Relaxed structures: Cu2HgSiSSe3

Films of Cu2HgSiSSe3 with (010) faces were cut to different thicknesses. Each has the bulk's composition, and bare surfaces. Indices refer to the conventional cell of the ordered crystal (Cm). On the tetragonal axes of the simpler crystal in which S and Se aren't told apart, (010) is of the type {110}. The in-plane lattice was held at the bulk's, and all atoms relaxed.

Cu2HgSiSSe3 (Cm), relaxed in HSE06 (our DFT code):
{"group": "Cm", "cell": {"a": 8.016, "b": 8.056, "c": 6.725, "beta": 126.09}, "sites": [["Cu", "4b", 0.0023, 0.2354, 0.0003], ["Hg", "2a", 0.0009, 0.5, 0.5112], ["S", "2a", 0.4077, 0.5, 0.7621], ["Se", "2a", 0.3561, 0, 0.7824], ["Se", "4b", 0.3763, 0.2796, 0.2547], ["Si", "2a", 0.0017, 0, 0.5219]]}

Cu2HgSiSSe3 (Cm), relaxed in PBEsol (our DFT code):
{"group": "Cm", "cell": {"a": 7.954, "b": 7.981, "c": 6.624, "beta": 126.33}, "sites": [["Cu", "4b", 0.0016, 0.2355, 0.9994], ["Hg", "2a", 0.005, 0.5, 0.5146], ["S", "2a", 0.4106, 0.5, 0.7721], ["Se", "2a", 0.3617, 0, 0.7901], ["Se", "4b", 0.371, 0.2774, 0.2453], ["Si", "2a", 0.0009, 0, 0.5214]]}

Cu2HgSiSSe3 (Cm), relaxed in LDA (SIESTA):
{"group": "Cm", "cell": {"a": 7.937, "b": 7.983, "c": 6.598, "beta": 126.36}, "sites": [["Cu", "4b", 0.0004, 0.2332, 0.9961], ["Hg", "2a", 0.0097, 0.5, 0.522], ["S", "2a", 0.4096, 0.5, 0.7718], ["Se", "2a", 0.3617, 0, 0.791], ["Se", "4b", 0.3714, 0.275, 0.2458], ["Si", "2a", 0.4988, 0.5, 0.519]]}

The (010) surface of Cu2HgSiSSe3 (Cm), 4.0 Å film, relaxed in HSE06 (our DFT code):
8
Lattice="6.7804 -0.0354 0 -1.9541 6.4351 0 0 0 16.7587" pbc="T T F"
Se 2.121 4.998 6.483
Cu 3.027 2.973 7.146
Se 1.235 0.456 8.379
S 4.272 1.601 8.379
Hg 4.257 5.154 8.379
Si 1.376 6.06 8.379
Cu 3.027 2.973 9.613
Se 2.121 4.998 10.276

The (010) surface of Cu2HgSiSSe3 (Cm), 4.0 Å film, relaxed in PBEsol (our DFT code):
8
Lattice="6.687 0.0001 0 -1.8939 6.3471 0 0 0 16.7587" pbc="T T F"
Se 2.068 4.918 6.453
Cu 3.033 2.985 7.179
Se 1.19 0.516 8.379
S 4.253 1.611 8.379
Hg 4.267 5.062 8.379
Si 1.377 5.975 8.379
Cu 3.033 2.985 9.579
Se 2.068 4.918 10.306

The (010) surface of Cu2HgSiSSe3 (Cm), 4.0 Å film, relaxed in r2SCAN (our DFT code):
8
Lattice="6.7255 0.0123 0 -1.8933 6.3932 0 0 0 16.7587" pbc="T T F"
Se 2.058 4.97 6.458
Cu 3.067 3.042 7.175
Se 1.192 0.493 8.379
S 4.269 1.629 8.379
Hg 4.359 5.049 8.379
Si 1.396 6.04 8.379
Cu 3.067 3.042 9.584
Se 2.058 4.97 10.301

The (010) surface of Cu2HgSiSSe3 (Cm), 4.0 Å film, relaxed in LDA (SIESTA):
8
Lattice="6.6666 0.007 0 -1.8817 6.324 0 0 0 16.7587" pbc="T T F"
Se 2.095 4.915 6.453
Cu 3.015 2.927 7.19
Se 1.167 0.563 8.379
S 4.305 1.598 8.379
Hg 4.196 5.07 8.379
Si 1.368 5.981 8.379
Cu 3.015 2.927 9.569
Se 2.095 4.915 10.305

The (010) surface of Cu2HgSiSSe3 (Cm), 8.0 Å film, relaxed in HSE06 (our DFT code):
16
Lattice="6.7804 -0.0354 0 -1.9541 6.4351 0 0 0 20.7493" pbc="T T F"
Se 2.381 5.709 6.317
Cu 2.73 3.653 7.229
Se -0.914 5.967 8.069
Si 1.379 6.358 8.172
S 3.4 2.077 8.557
Hg -1.081 3.584 8.882
Se 2.434 5.398 10.03
Cu 4.784 6.137 10.277
Cu 2.371 2.937 10.473
Se 0.021 2.198 10.719
Hg 3.286 0.349 11.867
S -0.967 5.313 12.193
Si 5.746 3.123 12.577
Se 3.453 2.732 12.681
Cu 0.317 0.453 13.52
Se -0.032 2.509 14.432

The (010) surface of Cu2HgSiSSe3 (Cm), 8.0 Å film, relaxed in PBEsol (our DFT code):
16
Lattice="6.687 0.0001 0 -1.8939 6.3471 0 0 0 20.7493" pbc="T T F"
Se 2.523 5.678 6.41
Cu 2.847 3.709 7.448
Se -0.886 5.917 8.017
Si 1.409 6.24 8.245
S 3.286 2.055 8.705
Hg 5.474 3.531 8.818
Se 2.428 5.307 10.137
Cu 4.712 6.054 10.165
Se 0.031 2.133 10.612
Cu 2.316 2.88 10.584
Hg 3.078 0.357 11.931
S -1.005 5.228 12.045
Si 5.7 3.066 12.504
Se 3.405 2.744 12.732
Cu 0.451 0.535 13.301
Se 0.126 2.505 14.339

The (010) surface of Cu2HgSiSSe3 (Cm), 8.0 Å film, relaxed in r2SCAN (our DFT code):
16
Lattice="6.7255 0.0123 0 -1.8933 6.3932 0 0 0 20.7493" pbc="T T F"
Se 2.402 5.661 6.339
Cu 2.73 3.676 7.366
Se -0.909 5.995 8.046
Si 1.391 6.345 8.182
S 3.406 2.087 8.621
Hg -0.972 3.614 8.884
Se 2.446 5.341 10.041
Cu 4.768 6.099 10.254
Cu 2.352 2.896 10.495
Se 0.03 2.138 10.709
Hg 3.338 0.424 11.865
S -0.904 5.278 12.128
Si 5.7 3.155 12.568
Se 3.4 2.804 12.703
Cu 0.314 0.473 13.384
Se -0.014 2.458 14.411

The (010) surface of Cu2HgSiSSe3 (Cm), 8.0 Å film, relaxed in LDA (SIESTA):
16
Lattice="6.6666 0.007 0 -1.8817 6.324 0 0 0 20.7493" pbc="T T F"
Se 2.615 5.722 6.439
Cu 2.925 3.732 7.504
Se -0.872 5.892 7.929
Si 1.421 6.208 8.253
S 3.227 2.038 8.762
Hg 5.361 3.539 8.844
Cu 4.694 5.992 10.089
Se 2.396 5.263 10.172
Se 0.004 2.098 10.577
Cu 2.301 2.826 10.661
Hg 2.968 0.374 11.905
S -1.047 5.197 11.987
Si 5.695 3.049 12.496
Se 3.402 2.734 12.82
Cu 0.532 0.566 13.246
Se 0.223 2.556 14.31

The (010) surface of Cu2HgSiSSe3 (Cm), 12.0 Å film, relaxed in HSE06 (our DFT code):
24
Lattice="6.7804 -0.0354 0 -1.9541 6.4351 0 0 0 24.74" pbc="T T F"
Se 2.369 5.774 6.316
Cu 2.706 3.695 7.144
Se -0.883 6.014 8.153
Si 1.409 6.379 8.208
S 3.4 2.128 8.452
Hg 5.57 3.537 8.754
Se 2.481 5.545 10.09
Cu 2.372 3.125 10.253
Cu 4.86 6.197 10.365
Se 0.101 2.287 10.603
Se 3.537 2.623 12.37
Si 5.758 3.2 12.37
S -1.063 5.385 12.37
Hg 1.435 6.373 12.37
Se 0.101 2.287 14.136
Cu 4.86 6.197 14.375
Cu 2.372 3.125 14.487
Se 2.481 5.545 14.65
Hg 5.57 3.537 15.986
S 3.4 2.128 16.288
Si 1.409 6.379 16.532
Se -0.883 6.014 16.587
Cu 2.706 3.695 17.596
Se 2.369 5.774 18.424

The (010) surface of Cu2HgSiSSe3 (Cm), 12.0 Å film, relaxed in PBEsol (our DFT code):
24
Lattice="6.687 0.0001 0 -1.8939 6.3471 0 0 0 24.74" pbc="T T F"
Se 2.418 5.689 6.352
Cu 2.706 3.724 7.377
Se -0.875 5.977 8.182
Si 1.433 6.271 8.246
S 3.37 2.104 8.558
Hg 5.484 3.548 8.799
Se 2.51 5.465 10.145
Cu 2.333 3.101 10.27
Cu 4.839 6.124 10.379
Se 0.141 2.218 10.598
Se 3.45 2.638 12.37
Si 5.694 3.185 12.37
S -1.064 5.358 12.37
Hg 1.39 6.328 12.37
Se 0.141 2.218 14.142
Cu 4.839 6.124 14.361
Cu 2.333 3.101 14.47
Se 2.51 5.465 14.595
Hg 5.484 3.548 15.941
S 3.37 2.104 16.182
Si 1.433 6.271 16.494
Se -0.875 5.977 16.558
Cu 2.706 3.724 17.363
Se 2.418 5.689 18.388

The (010) surface of Cu2HgSiSSe3 (Cm), 12.0 Å film, relaxed in r2SCAN (our DFT code):
24
Lattice="6.7255 0.0123 0 -1.8933 6.3932 0 0 0 24.74" pbc="T T F"
Se 2.394 5.725 6.313
Cu 2.73 3.714 7.257
Se -0.857 6.027 8.168
Si 1.444 6.346 8.209
S 3.393 2.129 8.502
Hg 5.555 3.584 8.733
Se 2.521 5.515 10.096
Cu 2.362 3.123 10.255
Cu 4.87 6.202 10.374
Se 0.133 2.261 10.6
Se 3.5 2.656 12.37
Si 5.727 3.232 12.37
S -1.052 5.379 12.37
Hg 1.455 6.363 12.37
Se 0.133 2.261 14.14
Cu 4.87 6.202 14.366
Cu 2.362 3.123 14.485
Se 2.521 5.515 14.644
Hg 5.555 3.584 16.007
S 3.393 2.129 16.238
Si 1.444 6.346 16.531
Se -0.857 6.027 16.572
Cu 2.73 3.714 17.483
Se 2.394 5.725 18.427

The (010) surface of Cu2HgSiSSe3 (Cm), 12.0 Å film, relaxed in LDA (SIESTA):
24
Lattice="6.6666 0.007 0 -1.8817 6.324 0 0 0 24.74" pbc="T T F"
Se 2.606 5.811 6.391
Cu 2.927 3.797 7.364
Se -0.833 5.938 8.109
Si 1.476 6.262 8.249
S 3.242 2.104 8.595
Hg 5.331 3.546 8.84
Se 2.502 5.454 10.179
Cu 2.244 3.093 10.305
Cu 4.872 6.017 10.342
Se 0.076 2.16 10.568
Se 3.388 2.602 12.37
Si 5.65 3.115 12.37
S -1.088 5.289 12.37
Hg 1.284 6.29 12.37
Se 0.076 2.16 14.172
Cu 2.244 3.093 14.435
Cu 4.872 6.017 14.398
Se 2.502 5.454 14.561
Hg 5.331 3.546 15.9
S 3.242 2.104 16.145
Si 1.476 6.262 16.491
Se -0.833 5.938 16.631
Cu 2.927 3.797 17.376
Se 2.606 5.811 18.349
